Relaxed structures: Hf2Mo4CN5

One point defect at a time was put into Hf2Mo4CN5: N vacancy (site 2 of 3); Mo-on-Hf antisite. The perfect cell has 36 atoms. Its lattice was held, and the atoms relaxed.

A neutral N vacancy (site 2 of 3) in Hf2Mo4CN5 (C2), 36-atom cell, relaxed in r2SCAN:
35
Lattice="-2.9295 0 5.736 5.8683 0 5.7406 4.3989 7.6321 0.0023" pbc="T T T"
N 1.485 1.281 2.825
N 2.927 3.785 2.894
N 4.399 6.367 2.863
Mo 2.885 2.072 4.321
Mo 0.04 2.168 4.301
Hf 1.468 4.694 4.277
Mo 4.428 4.721 4.34
Mo 2.908 7.157 4.29
Hf 5.908 7.219 4.25
C 5.927 0.37 5.733
C 1.464 2.899 5.734
N 7.368 2.933 5.745
N 4.388 2.964 5.717
N 2.941 5.489 5.743
N 8.783 5.515 5.737
N 2.917 0.424 5.76
C 5.846 5.512 5.751
Mo 2.904 2.159 7.144
Mo 7.286 4.657 7.147
Hf 5.858 2.128 7.195
Mo 0.039 2.184 7.193
Hf 1.45 4.674 7.198
Mo 4.441 4.656 7.159
Mo 2.872 7.184 7.163
Hf 5.883 7.219 7.233
Mo 8.857 7.225 7.169
N 4.423 1.225 8.639
N 1.471 1.3 8.613
N 2.942 3.839 8.607
N 5.861 3.83 8.616
N 4.406 6.314 8.624
N 7.338 6.384 8.593
Hf 2.954 2.142 10.013
Mo 4.365 4.641 10.052
Mo 5.881 7.259 10.077

A neutral N vacancy (site 2 of 3) in Hf2Mo4CN5 (C2), 36-atom cell, relaxed in PBEsol:
35
Lattice="-2.9104 0 5.7235 5.8234 0 5.7247 4.3669 7.5504 0.0006" pbc="T T T"
N 1.482 1.274 2.832
N 2.902 3.74 2.871
N 4.354 6.306 2.86
Hf 5.853 7.141 4.246
Mo 2.888 2.085 4.308
Mo 0.025 2.156 4.281
Hf 1.456 4.638 4.274
Mo 4.38 4.632 4.322
Mo 2.878 7.09 4.276
C 5.868 0.347 5.723
N 2.905 0.427 5.731
C 1.448 2.848 5.725
N 4.347 2.937 5.715
N 7.324 2.916 5.726
N 2.928 5.444 5.728
C 5.801 5.432 5.728
N 8.705 5.463 5.724
Mo 2.901 2.108 7.137
Mo 4.389 4.626 7.143
Mo 7.251 4.615 7.134
Mo 8.76 7.151 7.147
Hf 5.824 2.104 7.171
Mo 0.022 2.158 7.175
Hf 1.446 4.624 7.179
Mo 2.863 7.097 7.156
Hf 5.834 7.145 7.199
N 4.392 1.21 8.615
N 1.45 1.288 8.587
N 2.928 3.797 8.588
N 5.807 3.799 8.581
N 4.368 6.245 8.6
N 7.282 6.32 8.576
Hf 2.929 2.113 9.995
Mo 4.346 4.603 10.026
Mo 5.828 7.159 10.039

A neutral Mo-on-Hf antisite in Hf2Mo4CN5 (C2), 36-atom cell, relaxed in r2SCAN:
36
Lattice="-2.9295 0 5.736 5.8683 0 5.7406 4.3989 7.6321 0.0023" pbc="T T T"
N 1.468 1.254 2.84
N 2.947 3.763 2.921
N 4.439 6.386 2.854
Mo 0.084 2.002 4.32
Mo 2.849 2.002 4.315
Hf 1.476 4.686 4.261
Mo 4.457 4.808 4.316
Mo 3.011 7.213 4.322
Mo 5.88 7.199 4.334
C 5.873 0.366 5.697
C 1.462 2.916 5.714
N 4.379 2.97 5.678
N 7.353 2.968 5.694
N 2.949 5.501 5.738
N 8.774 5.492 5.727
N 0.01 0.404 5.778
N 2.937 0.42 5.791
C 5.871 5.507 5.763
Mo 7.281 4.635 7.14
Mo 0.044 2.148 7.167
Mo 2.888 2.174 7.154
Hf 5.852 2.155 7.186
Mo 4.455 4.626 7.162
Hf 1.451 4.67 7.181
Mo 2.87 7.232 7.155
Hf 5.887 7.228 7.221
Mo 8.882 7.21 7.173
N 4.416 1.223 8.608
N 1.45 1.29 8.619
N 2.945 3.86 8.625
N 4.384 6.35 8.575
N 7.356 6.384 8.623
N 5.844 3.809 8.665
Hf 2.951 2.133 10.009
Mo 4.347 4.8 10.039
Mo 5.768 7.225 10.08

A neutral Mo-on-Hf antisite in Hf2Mo4CN5 (C2), 36-atom cell, relaxed in PBEsol:
36
Lattice="-2.9104 0 5.7235 5.8234 0 5.7247 4.3669 7.5504 0.0006" pbc="T T T"
N 1.461 1.242 2.855
N 2.922 3.719 2.889
N 4.399 6.324 2.859
Mo 0.06 2.023 4.302
Mo 2.849 2.023 4.303
Hf 1.46 4.63 4.263
Mo 4.412 4.713 4.298
Mo 2.96 7.138 4.306
Mo 5.827 7.129 4.312
C 5.829 0.346 5.702
N -0.001 0.403 5.729
N 2.916 0.411 5.743
C 1.453 2.873 5.714
N 4.336 2.942 5.691
N 7.307 2.943 5.707
N 2.935 5.446 5.721
C 5.828 5.438 5.724
N 8.705 5.44 5.716
Mo 2.891 2.12 7.144
Mo 4.392 4.612 7.141
Mo 7.249 4.613 7.126
Mo 2.891 7.145 7.148
Mo 0.021 2.107 7.151
Hf 5.815 2.121 7.167
Hf 1.444 4.626 7.165
Hf 5.83 7.15 7.185
Mo 8.767 7.139 7.152
N 4.375 1.209 8.589
N 1.435 1.277 8.597
N 2.93 3.812 8.594
N 5.796 3.783 8.606
N 4.348 6.278 8.587
N 7.298 6.322 8.601
Hf 2.919 2.116 9.992
Mo 4.328 4.699 10.015
Mo 5.757 7.145 10.042
